Relaxed structures: Si8CGe7

A uniaxial stress strained Si8CGe7 along [100]. Positive strain is tensile. Indices refer to the conventional cell of the ordered crystal (Amm2). The atoms and the rest of the lattice relaxed, so that the only stress is the imposed one.

Si8CGe7 (Amm2), -2% uniaxial strain along [100], relaxed in r2SCAN (VASP):
{"group": "Amm2", "cell": {"a": 3.745, "b": 15.251, "c": 10.86}, "sites": [["C", "2a", 0, 0, 0.2472], ["Ge", "2a", 0, 0, 0.7467], ["Ge", "4d", 0, 0.2488, 0.2496], ["Ge", "4e", 0.5, 0.1187, 0.0147], ["Ge", "4e", 0.5, 0.1212, 0.4843], ["Si", "2b", 0.5, 0, 0.3424], ["Si", "2b", 0.5, 0, 0.8766], ["Si", "4d", 0, 0.1063, 0.1475], ["Si", "4d", 0, 0.1247, 0.6159], ["Si", "4e", 0.5, 0.2432, 0.8815]]}

Si8CGe7 (Amm2), -2% uniaxial strain along [100], relaxed in PBEsol (GPAW):
{"group": "Amm2", "cell": {"a": 3.752, "b": 15.28, "c": 10.872}, "sites": [["C", "2a", 0, 0, 0.249], ["Ge", "2a", 0, 0, 0.7464], ["Ge", "4d", 0, 0.2489, 0.2491], ["Ge", "4e", 0.5, 0.1185, 0.0162], ["Ge", "4e", 0.5, 0.1202, 0.4822], ["Si", "2b", 0.5, 0, 0.3385], ["Si", "2b", 0.5, 0, 0.8771], ["Si", "4d", 0, 0.1056, 0.1497], ["Si", "4d", 0, 0.1247, 0.6149], ["Si", "4e", 0.5, 0.2428, 0.8824]]}

Si8CGe7 (Amm2), -1% uniaxial strain along [100], relaxed in r2SCAN (VASP):
{"group": "Amm2", "cell": {"a": 3.783, "b": 15.246, "c": 10.822}, "sites": [["C", "2a", 0, 0, 0.247], ["Ge", "2a", 0, 0, 0.7472], ["Ge", "4d", 0, 0.2488, 0.2499], ["Ge", "4e", 0.5, 0.1187, 0.0152], ["Ge", "4e", 0.5, 0.1213, 0.4846], ["Si", "2b", 0.5, 0, 0.3424], ["Si", "2b", 0.5, 0, 0.8763], ["Si", "4d", 0, 0.1062, 0.1473], ["Si", "4d", 0, 0.1246, 0.6155], ["Si", "4e", 0.5, 0.2432, 0.8811]]}

Si8CGe7 (Amm2), -1% uniaxial strain along [100], relaxed in PBEsol (GPAW):
{"group": "Amm2", "cell": {"a": 3.791, "b": 15.272, "c": 10.83}, "sites": [["C", "2a", 0, 0, 0.249], ["Ge", "2a", 0, 0, 0.7468], ["Ge", "4d", 0, 0.249, 0.2495], ["Ge", "4e", 0.5, 0.1185, 0.0168], ["Ge", "4e", 0.5, 0.1203, 0.4825], ["Si", "2b", 0.5, 0, 0.3383], ["Si", "2b", 0.5, 0, 0.8767], ["Si", "4d", 0, 0.1055, 0.1494], ["Si", "4d", 0, 0.1247, 0.6144], ["Si", "4e", 0.5, 0.2426, 0.8819]]}

Si8CGe7 (Amm2), +1% uniaxial strain along [100], relaxed in r2SCAN (VASP):
{"group": "Amm2", "cell": {"a": 3.86, "b": 15.239, "c": 10.745}, "sites": [["C", "2a", 0, 0, 0.2466], ["Ge", "2a", 0, 0, 0.7479], ["Ge", "4d", 0, 0.2489, 0.2507], ["Ge", "4e", 0.5, 0.1187, 0.0161], ["Ge", "4e", 0.5, 0.1214, 0.4851], ["Si", "2b", 0.5, 0, 0.3421], ["Si", "2b", 0.5, 0, 0.8756], ["Si", "4d", 0, 0.1062, 0.147], ["Si", "4d", 0, 0.1246, 0.6147], ["Si", "4e", 0.5, 0.243, 0.8803]]}

Si8CGe7 (Amm2), +1% uniaxial strain along [100], relaxed in PBEsol (GPAW):
{"group": "Amm2", "cell": {"a": 3.867, "b": 15.25, "c": 10.74}, "sites": [["C", "2a", 0, 0, 0.2491], ["Ge", "2a", 0, 0, 0.7477], ["Ge", "4d", 0, 0.2492, 0.2504], ["Ge", "4e", 0.5, 0.1185, 0.0182], ["Ge", "4e", 0.5, 0.1203, 0.4831], ["Si", "2b", 0.5, 0, 0.3374], ["Si", "2b", 0.5, 0, 0.8759], ["Si", "4d", 0, 0.1054, 0.1491], ["Si", "4d", 0, 0.1246, 0.6132], ["Si", "4e", 0.5, 0.2423, 0.881]]}

Si8CGe7 (Amm2), +2% uniaxial strain along [100], relaxed in r2SCAN (VASP):
{"group": "Amm2", "cell": {"a": 3.898, "b": 15.234, "c": 10.706}, "sites": [["C", "2a", 0, 0, 0.2465], ["Ge", "2a", 0, 0, 0.7483], ["Ge", "4d", 0, 0.249, 0.251], ["Ge", "4e", 0.5, 0.1187, 0.0167], ["Ge", "4e", 0.5, 0.1215, 0.4854], ["Si", "2b", 0.5, 0, 0.3418], ["Si", "2b", 0.5, 0, 0.8753], ["Si", "4d", 0, 0.1062, 0.1468], ["Si", "4d", 0, 0.1246, 0.6142], ["Si", "4e", 0.5, 0.2429, 0.8799]]}

Si8CGe7 (Amm2), +2% uniaxial strain along [100], relaxed in PBEsol (GPAW):
{"group": "Amm2", "cell": {"a": 3.906, "b": 15.241, "c": 10.692}, "sites": [["C", "2a", 0, 0, 0.2492], ["Ge", "2a", 0, 0, 0.7481], ["Ge", "4d", 0, 0.2493, 0.2509], ["Ge", "4e", 0.5, 0.1185, 0.0189], ["Ge", "4e", 0.5, 0.1203, 0.4833], ["Si", "2b", 0.5, 0, 0.3367], ["Si", "2b", 0.5, 0, 0.8756], ["Si", "4d", 0, 0.1054, 0.149], ["Si", "4d", 0, 0.1246, 0.6126], ["Si", "4e", 0.5, 0.2422, 0.8805]]}

Si8CGe7 (Amm2), +2% uniaxial strain along [100], other dimensions held, relaxed in r2SCAN (VASP):
{"group": "Amm2", "cell": {"a": 3.898, "b": 15.244, "c": 10.785}, "sites": [["C", "2a", 0, 0, 0.246], ["Ge", "2a", 0, 0, 0.7483], ["Ge", "4d", 0, 0.2489, 0.2511], ["Ge", "4e", 0.5, 0.1187, 0.0163], ["Ge", "4e", 0.5, 0.1215, 0.4857], ["Si", "2b", 0.5, 0, 0.3422], ["Si", "2b", 0.5, 0, 0.8754], ["Si", "4d", 0, 0.1062, 0.1466], ["Si", "4d", 0, 0.1246, 0.6145], ["Si", "4e", 0.5, 0.243, 0.8799]]}

Si8CGe7 (Amm2), +2% uniaxial strain along [100], other dimensions held, relaxed in PBEsol (GPAW):
{"group": "Amm2", "cell": {"a": 3.906, "b": 15.261, "c": 10.786}, "sites": [["C", "2a", 0, 0, 0.2486], ["Ge", "2a", 0, 0, 0.7481], ["Ge", "4d", 0, 0.2493, 0.2509], ["Ge", "4e", 0.5, 0.1184, 0.0184], ["Ge", "4e", 0.5, 0.1204, 0.4836], ["Si", "2b", 0.5, 0, 0.3374], ["Si", "2b", 0.5, 0, 0.8756], ["Si", "4d", 0, 0.1054, 0.1487], ["Si", "4d", 0, 0.1246, 0.613], ["Si", "4e", 0.5, 0.2423, 0.8806]]}
